Relaxed structures: Rb2TeBr6

One point defect at a time was put into Rb2TeBr6: Br vacancy; Br interstitial. The perfect cell has 36 atoms. Its lattice was held, and the atoms relaxed.

Rb2TeBr6 (Fm-3m), relaxed in PBE (GPAW):
{"group": "Fm-3m", "cell": {"a": 11.082}, "sites": [["Br", "24e", 0, 0, 0.2465], ["Rb", "8c", 0.25, 0.25, 0.25], ["Te", "4a", 0, 0, 0]]}

A neutral Br vacancy in Rb2TeBr6 (Fm-3m), 36-atom cell, spin-polarized, relaxed in r2SCAN (VASP):
{"group": "P4mm", "cell": {"a": 10.862, "c": 10.862}, "sites": [["Br", "1a", 0, 0, 0.2457], ["Br", "1a", 0, 0, 0.7459], ["Br", "1b", 0.5, 0.5, 0.7493], ["Br", "2c", 0, 0.5, 0.2479], ["Br", "2c", 0, 0.5, 0.747], ["Br", "4e", 0, 0.2497, 0.9945], ["Br", "4e", 0, 0.2503, 0.497], ["Br", "4f", 0.2506, 0.5, 0.4912], ["Br", "4f", 0.251, 0.5, 0.02], ["Rb", "4d", 0.2388, 0.2388, 0.2484], ["Rb", "4d", 0.2603, 0.2603, 0.7523], ["Te", "1a", 0, 0, 0.9918], ["Te", "1b", 0.5, 0.5, 0.0268], ["Te", "2c", 0, 0.5, 0.4954]]}

A neutral Br vacancy in Rb2TeBr6 (Fm-3m), 36-atom cell, spin-polarized, relaxed in PBE (GPAW):
{"group": "P4mm", "cell": {"a": 11.082, "c": 11.082}, "sites": [["Br", "1a", 0, 0, 0.2407], ["Br", "1a", 0, 0, 0.7473], ["Br", "1b", 0.5, 0.5, 0.7506], ["Br", "2c", 0, 0.5, 0.2504], ["Br", "2c", 0, 0.5, 0.743], ["Br", "4e", 0, 0.2465, 0.9925], ["Br", "4e", 0, 0.2536, 0.4956], ["Br", "4f", 0.2473, 0.5, 0.4921], ["Br", "4f", 0.2544, 0.5, 0.0261], ["Rb", "4d", 0.2376, 0.2376, 0.2481], ["Rb", "4d", 0.2619, 0.2619, 0.7511], ["Te", "1a", 0, 0, 0.9896], ["Te", "1b", 0.5, 0.5, 0.0263], ["Te", "2c", 0, 0.5, 0.4949]]}

A neutral Br interstitial in Rb2TeBr6 (Fm-3m), 36-atom cell, spin-polarized, relaxed in r2SCAN (VASP):
{"group": "Pm-3m", "cell": {"a": 10.862}, "sites": [["Br", "1b", 0.5, 0.5, 0.5], ["Br", "6e", 0, 0, 0.2498], ["Br", "6f", 0.2414, 0.5, 0.5], ["Br", "12h", 0, 0.2497, 0.5], ["Rb", "8g", 0.247, 0.247, 0.247], ["Te", "1a", 0, 0, 0], ["Te", "3c", 0, 0.5, 0.5]]}

A neutral Br interstitial in Rb2TeBr6 (Fm-3m), 36-atom cell, spin-polarized, relaxed in PBE (GPAW):
{"group": "Pm-3m", "cell": {"a": 11.082}, "sites": [["Br", "1b", 0.5, 0.5, 0.5], ["Br", "6e", 0, 0, 0.2464], ["Br", "6f", 0.2401, 0.5, 0.5], ["Br", "12h", 0, 0.2531, 0.5], ["Rb", "8g", 0.2472, 0.2472, 0.2472], ["Te", "1a", 0, 0, 0], ["Te", "3c", 0, 0.5, 0.5]]}
